Relaxed structures: Sr3La4O9

One point defect at a time was put into Sr3La4O9: O vacancy (site 2 of 3); O vacancy (site 3 of 3); Sr-on-La antisite (site 2 of 4). The perfect cell has 32 atoms. Its lattice was held, and the atoms relaxed.

Sr3La4O9 (R3), relaxed in r2SCAN:
{"group": "R3", "cell": {"a": 6.197, "c": 26.859}, "sites": [["La", "3a", 0, 0, 0.1277], ["La", "3a", 0, 0, 0.2593], ["La", "3a", 0, 0, 0.5639], ["La", "3a", 0, 0, 0.6919], ["O", "9b", 0.0042, 0.3828, 0.4098], ["O", "9b", 0.043, 0.6891, 0.2961], ["O", "9b", 0.0483, 0.7148, 0.1815], ["Sr", "3a", 0, 0, 0.0004], ["Sr", "3a", 0, 0, 0.4328], ["Sr", "3a", 0, 0, 0.8201]]}

Sr3La4O9 (R3), relaxed in r2SCAN+D4:
{"group": "R3", "cell": {"a": 6.183, "c": 26.799}, "sites": [["La", "3a", 0, 0, 0.3081], ["La", "3a", 0, 0, 0.436], ["La", "3a", 0, 0, 0.7409], ["La", "3a", 0, 0, 0.8724], ["O", "9b", 0.0206, 0.6447, 0.0373], ["O", "9b", 0.048, 0.7146, 0.4851], ["O", "9b", 0.0492, 0.3375, 0.9236], ["Sr", "3a", 0, 0, 0.1798], ["Sr", "3a", 0, 0, 0.5672], ["Sr", "3a", 0, 0, 0.9996]]}

A neutral O vacancy (site 2 of 3) in Sr3La4O9 (R3), 32-atom cell, relaxed in r2SCAN:
31
Lattice="-3.0985 5.3668 0 3.0985 5.3668 0 -3.0985 1.7889 -17.9057" pbc="T T T"
La -3.075 8.984 -17.188
O -1.003 8.718 -16.177
O -0.53 5.549 -15.952
Sr -2.975 5.428 -15.675
O -4.069 7.598 -15.571
La -0.005 7.388 -14.477
Sr -3.171 9.14 -13.65
O -2.486 4.191 -13.592
O -1.77 7.272 -12.762
O -2.116 11.283 -12.839
La -3.15 5.544 -11.872
La -0.111 6.855 -10.889
O -1.778 10.677 -9.922
O -2.072 6.728 -9.798
Sr -2.974 8.833 -8.931
La -3.125 5.295 -8.222
O -1.211 4.989 -6.864
O -1.227 9.049 -6.939
O -0.757 1.558 -6.759
Sr -0.039 7.052 -6.248
La -0.034 3.455 -5.504
Sr -3.142 5.259 -4.793
O -1.995 3.163 -4.142
O 0.701 5.183 -3.951
O -1.952 7.28 -4.038
La -0.033 7.074 -2.722
La -0.003 3.533 -2.008
O 1.026 8.683 -1.058
O -1.839 7.294 -0.963
O 0.744 5.405 -0.899
Sr 3.06 5.368 -0.054

A neutral O vacancy (site 2 of 3) in Sr3La4O9 (R3), 32-atom cell, relaxed in PBEsol:
31
Lattice="-3.0739 5.3242 0 3.0739 5.3242 0 -3.0739 1.7747 -17.7503" pbc="T T T"
La -3.012 8.909 -17.031
O -0.928 8.652 -16.067
O -0.473 5.521 -15.827
Sr -2.898 5.388 -15.554
O -3.966 7.546 -15.387
La 0.038 7.338 -14.36
O -2.432 4.171 -13.485
Sr -3.113 9.067 -13.502
O -2.074 11.208 -12.719
O -1.703 7.225 -12.628
La -3.097 5.502 -11.769
La -0.09 6.798 -10.806
O -1.749 10.569 -9.857
O -2.045 6.636 -9.719
Sr -2.939 8.735 -8.9
La -3.122 5.252 -8.14
O -1.302 8.969 -6.937
O -0.792 1.545 -6.706
O -1.287 4.989 -6.712
Sr -0.069 7.029 -6.226
La -0.084 3.432 -5.454
Sr -3.154 5.237 -4.733
O -2.094 3.102 -4.206
O 0.646 5.112 -3.888
O -2.054 7.248 -3.898
La -0.054 7.014 -2.698
La 0.026 3.489 -1.981
O 1.014 8.599 -1.092
O 0.755 5.365 -0.884
O -1.786 7.242 -0.913
Sr -0.02 10.643 -0.081

A neutral O vacancy (site 2 of 3) in Sr3La4O9 (R3), 32-atom cell, relaxed in r2SCAN+D4:
31
Lattice="-3.0914 5.3544 0 3.0914 5.3544 0 -3.0914 1.7848 -17.866" pbc="T T T"
La -3.071 8.962 -17.148
O -0.997 8.698 -16.15
O -0.527 5.538 -15.917
Sr -2.969 5.417 -15.654
O -4.055 7.581 -15.528
La -0.008 7.376 -14.444
O -2.483 4.192 -13.568
Sr -3.165 9.125 -13.614
O -2.116 11.263 -12.807
O -1.764 7.269 -12.725
La -3.143 5.539 -11.847
La -0.111 6.851 -10.861
O -1.776 10.653 -9.9
O -2.068 6.718 -9.772
Sr -2.976 8.817 -8.911
La -3.119 5.279 -8.208
O -1.2 4.97 -6.86
O -1.22 9.023 -6.921
O -0.756 1.549 -6.742
Sr -0.04 7.029 -6.236
La -0.031 3.442 -5.493
Sr -3.134 5.24 -4.782
O -1.984 3.156 -4.125
O -1.944 7.255 -4.033
O 0.705 5.166 -3.94
La -0.032 7.053 -2.713
La -0.006 3.521 -2.007
O 1.021 8.662 -1.054
O -1.837 7.273 -0.962
O 0.738 5.387 -0.893
Sr 3.051 5.353 -0.058

A neutral O vacancy (site 3 of 3) in Sr3La4O9 (R3), 32-atom cell, relaxed in r2SCAN:
31
Lattice="-3.0985 5.3668 0 3.0985 5.3668 0 -3.0985 1.7889 -17.9057" pbc="T T T"
La -2.823 9.103 -17.245
O -0.849 8.519 -16.108
O -3.693 10.299 -15.436
Sr -2.978 5.11 -15.106
La 0.004 6.991 -14.515
Sr -3.091 8.872 -13.478
O -1.774 10.953 -13.082
O -2.416 3.434 -12.97
O -1.757 6.78 -12.933
La -3.086 5.31 -11.644
La -0.026 7.146 -10.957
O -1.901 10.812 -10.004
O -2.308 3.671 -9.909
O -2.1 6.927 -9.94
Sr -0.027 3.576 -8.893
La -3.158 5.381 -8.261
O -1.366 9.268 -6.978
O -0.793 1.805 -6.948
O -1.308 5.171 -6.861
Sr -0.074 7.258 -6.488
La -0.147 3.6 -5.467
Sr -3.258 5.437 -4.849
O -2.318 3.234 -4.522
O 0.584 5.309 -3.989
O -2.265 7.464 -3.8
La -0.04 7.262 -2.834
La 0.161 3.733 -1.874
O -2.039 3.485 -1.266
O 0.987 5.738 -1.083
O -1.637 7.513 -0.858
Sr -2.922 5.567 -0.264

A neutral O vacancy (site 3 of 3) in Sr3La4O9 (R3), 32-atom cell, relaxed in PBEsol:
31
Lattice="-3.0739 5.3242 0 3.0739 5.3242 0 -3.0739 1.7747 -17.7503" pbc="T T T"
La -2.778 9.054 -17.098
O -0.787 8.456 -16.021
O -3.664 10.173 -15.258
Sr -2.956 5.07 -14.966
La -0.028 6.942 -14.404
Sr -3.095 8.822 -13.295
O -2.454 3.425 -12.889
O -1.809 10.924 -12.919
O -1.76 6.726 -12.833
La -3.076 5.277 -11.53
La -0.023 7.082 -10.89
O -2.076 6.866 -9.855
O -1.879 10.736 -9.9
O -2.285 3.644 -9.839
Sr -0.02 3.542 -8.831
La -3.122 5.338 -8.191
O -0.777 1.803 -6.907
O -1.365 9.204 -6.924
O -1.309 5.137 -6.761
Sr -0.067 7.209 -6.488
La -0.142 3.558 -5.414
Sr -3.225 5.378 -4.805
O -2.313 3.175 -4.518
O 0.596 5.219 -3.904
O -2.265 7.388 -3.735
La -0.033 7.191 -2.814
La 0.18 3.702 -1.858
O -2.013 3.448 -1.264
O 0.974 5.699 -1.051
O -1.583 7.46 -0.846
Sr -2.883 5.536 -0.31

A neutral O vacancy (site 3 of 3) in Sr3La4O9 (R3), 32-atom cell, relaxed in r2SCAN+D4:
31
Lattice="-3.0914 5.3544 0 3.0914 5.3544 0 -3.0914 1.7848 -17.866" pbc="T T T"
La -2.819 9.084 -17.206
O -0.845 8.506 -16.074
O -3.686 10.278 -15.4
Sr -2.973 5.108 -15.074
La 0.006 6.981 -14.487
Sr -3.082 8.854 -13.445
O -1.768 10.933 -13.052
O -2.408 3.427 -12.938
O -1.753 6.769 -12.906
La -3.076 5.3 -11.617
La -0.022 7.129 -10.936
O -1.895 10.784 -9.981
O -2.296 3.661 -9.885
O -2.091 6.913 -9.916
Sr -0.024 3.567 -8.872
La -3.148 5.367 -8.243
O -1.364 9.245 -6.963
O -0.789 1.799 -6.934
O -1.302 5.157 -6.844
Sr -0.073 7.239 -6.486
La -0.146 3.587 -5.453
Sr -3.252 5.42 -4.836
O -2.317 3.22 -4.518
O 0.584 5.289 -3.974
O -2.268 7.438 -3.784
La -0.043 7.243 -2.829
La 0.157 3.724 -1.869
O -2.042 3.482 -1.269
O 0.983 5.727 -1.079
O -1.636 7.496 -0.851
Sr -2.917 5.553 -0.265

A neutral Sr-on-La antisite (site 2 of 4) in Sr3La4O9 (R3), 32-atom cell, spin-polarized, relaxed in r2SCAN:
32
Lattice="-3.0985 5.3668 0 3.0985 5.3668 0 -3.0985 1.7889 -17.9057" pbc="T T T"
Sr 0 7.156 -17.895
La -3.099 8.945 -17.236
O -0.738 5.348 -15.868
O -4.262 7.42 -15.868
O -1.196 8.699 -15.868
Sr -3.099 5.367 -15.092
La 0 7.156 -14.467
Sr -3.099 8.945 -13.769
O -2.362 3.551 -13.1
O -1.894 6.913 -13.1
O -1.941 11.004 -13.1
Sr -3.099 5.367 -11.656
La 0 7.156 -10.945
O -2.258 3.643 -9.903
O -2.026 6.957 -9.903
O -1.913 10.868 -9.903
Sr 0 3.578 -8.941
La -3.099 5.367 -8.327
O -0.72 1.751 -6.881
O -1.222 5.115 -6.881
O -1.156 9.235 -6.881
Sr 0 7.156 -6.363
La 0 3.578 -5.526
Sr -3.099 5.367 -4.871
O -1.903 3.327 -4.063
O 0.734 5.351 -4.063
O -1.93 7.422 -4.063
La 0 7.156 -2.78
La 0 3.578 -1.992
O 0.827 5.488 -1.003
O -1.857 7.274 -1.003
O 1.031 8.705 -1.003

A neutral Sr-on-La antisite (site 2 of 4) in Sr3La4O9 (R3), 32-atom cell, spin-polarized, relaxed in PBEsol:
32
Lattice="-3.0739 5.3242 0 3.0739 5.3242 0 -3.0739 1.7747 -17.7503" pbc="T T T"
Sr -3.074 1.775 -17.745
La -3.074 8.874 -17.083
O -0.737 5.308 -15.737
O -4.228 7.357 -15.737
O -1.183 8.632 -15.737
Sr -3.074 5.324 -14.968
La 0 7.099 -14.342
Sr -3.074 8.874 -13.637
O -2.341 3.514 -12.972
O -1.872 6.864 -12.972
O -1.934 10.919 -12.972
Sr -3.074 5.324 -11.56
La 0 7.099 -10.869
O -2.243 3.614 -9.81
O -2.008 6.899 -9.81
O -1.897 10.784 -9.81
Sr 0 3.549 -8.876
La -3.074 5.324 -8.264
O -0.711 1.733 -6.815
O -1.217 5.074 -6.815
O -1.145 9.166 -6.815
Sr 0 7.099 -6.322
La 0 3.549 -5.479
Sr -3.074 5.324 -4.825
O -1.878 3.304 -4.02
O 0.726 5.299 -4.02
O -1.922 7.37 -4.02
La 0 7.099 -2.747
La 0 3.549 -1.988
O 0.819 5.451 -1.004
O -1.836 7.214 -1.004
O 1.017 8.632 -1.004

A neutral Sr-on-La antisite (site 2 of 4) in Sr3La4O9 (R3), 32-atom cell, spin-polarized, relaxed in r2SCAN+D4:
32
Lattice="-3.0914 5.3544 0 3.0914 5.3544 0 -3.0914 1.7848 -17.866" pbc="T T T"
Sr 0 7.139 -17.856
La -3.091 8.924 -17.198
O -0.74 5.336 -15.834
O -4.251 7.4 -15.834
O -1.192 8.681 -15.834
Sr -3.091 5.354 -15.059
La 0 7.139 -14.437
Sr -3.091 8.924 -13.734
O -2.356 3.542 -13.067
O -1.889 6.897 -13.067
O -1.937 10.978 -13.067
Sr -3.091 5.354 -11.628
La 0 7.139 -10.927
O -2.251 3.634 -9.882
O -2.022 6.943 -9.882
O -1.91 10.841 -9.882
Sr 0 3.57 -8.922
La -3.091 5.354 -8.311
O -0.719 1.747 -6.867
O -1.219 5.104 -6.867
O -1.154 9.213 -6.867
Sr 0 7.139 -6.355
La 0 3.57 -5.515
Sr -3.091 5.354 -4.859
O -1.898 3.322 -4.052
O 0.735 5.337 -4.052
O -1.928 7.404 -4.052
La 0 7.139 -2.773
La 0 3.57 -1.99
O 0.827 5.476 -1.001
O -1.854 7.254 -1.001
O 1.027 8.687 -1.001
